Crystal record: La2FeNiIn (Pbam)

The starting structure is that of La2Ni2In (Pbam), with the Ni on one of its sites replaced by Fe.

VASP relaxed the atoms and the lattice in PBE, with PBE PAW potentials (Fe_pv, Ni_pv, In_d, La), a 520 eV cutoff, Gaussian smearing of 0.1 eV and 4×2×7 k-points along the computed cell's own vectors. The spins are collinear and spin–orbit coupling is left out, so no moment has an orbital part. An atom's moment is the part within a sphere round it, so the atoms' moments needn't add up to the cell's. In a test, such moments on V to Ni lay typically 0.2 to 0.4 μB from measured ordered moments. In a test, a search of spin orders like the one below ended with antiparallel spins for three in four known antiferromagnets, and with parallel ones for seven in eight ferromagnets.

Computing times, on virtual CPUs of a shared server
Method | k-points | Work | Runs | Total CPU time
PBE (VASP) | 4×2×7 | 1 cell of 20 atoms, relaxed | 8 | 36 h
A total includes any relaxation, mostly from another method's geometry, and further runs for band edges, spin states, other properties or references, whose cells and meshes can differ.

The PBE formation energy is against the pure elements, each relaxed by the same method, and has no fitted corrections. In a test on known compounds, such values lay typically 0.05 eV per atom from measured enthalpies, and over 0.18 in one case of ten. It doesn't show whether the crystal is stable against other compounds.

The crystal is orthorhombic (Pbam). Its 20-atom cell in JSON:
{"lattice_angstrom": [[7.5741, 0.0, 0.0], [0.0, 15.2042, 0.0], [0.0, 0.0, 4.0768]], "species": ["Fe", "Fe", "Fe", "Fe", "Ni", "Ni", "Ni", "Ni", "In", "In", "In", "In", "La", "La", "La", "La", "La", "La", "La", "La"], "fractional": [[0.5385, 0.0709, 0.5], [0.4615, 0.9291, 0.5], [0.0385, 0.4291, 0.5], [0.9615, 0.5709, 0.5], [0.3112, 0.1831, 0.5], [0.6888, 0.8169, 0.5], [0.8112, 0.3169, 0.5], [0.1888, 0.6831, 0.5], [0.4215, 0.3692, 0.5], [0.5785, 0.6308, 0.5], [0.9215, 0.1308, 0.5], [0.0785, 0.8692, 0.5], [0.6088, 0.2159, 0.0], [0.3912, 0.7841, 0.0], [0.1088, 0.2841, 0.0], [0.8912, 0.7159, 0.0], [0.7517, 0.9645, 0.0], [0.2483, 0.0355, 0.0], [0.2517, 0.5355, 0.0], [0.7483, 0.4645, 0.0]]}

Spin moments in μB, in the same order of atoms:
PBE: 1.94 1.94 −1.94 −1.94 0.12 0.12 −0.12 −0.12 0.02 0.02 −0.02 −0.02 −0.04 −0.04 0.04 0.04 −0.16 −0.16 0.16 0.16

Net spin moment of the 20-atom cell: PBE gives 0.00 μB
Formation energy: PBE gives −0.275 eV/atom
Volume: PBE gives 23.47 Å³ per atom

In PBE the state given has antiparallel spins that cancel, and no gap or one of under 0.1 eV. Its spins started with sizes of 3 μB on Fe. The crystal was first relaxed from a start with parallel spins, and two other patterns of signs were then tried at that geometry. The lower lay 3 meV per atom of Fe below the first state, so it was relaxed in its turn and is the one given. The first had parallel spins, with a net moment of 6.50 μB for this cell. So small a difference leaves the true order open. The relaxation kept the symmetry of the atoms and their starting spins. Any distortions of under 0.02 Å were then averaged out.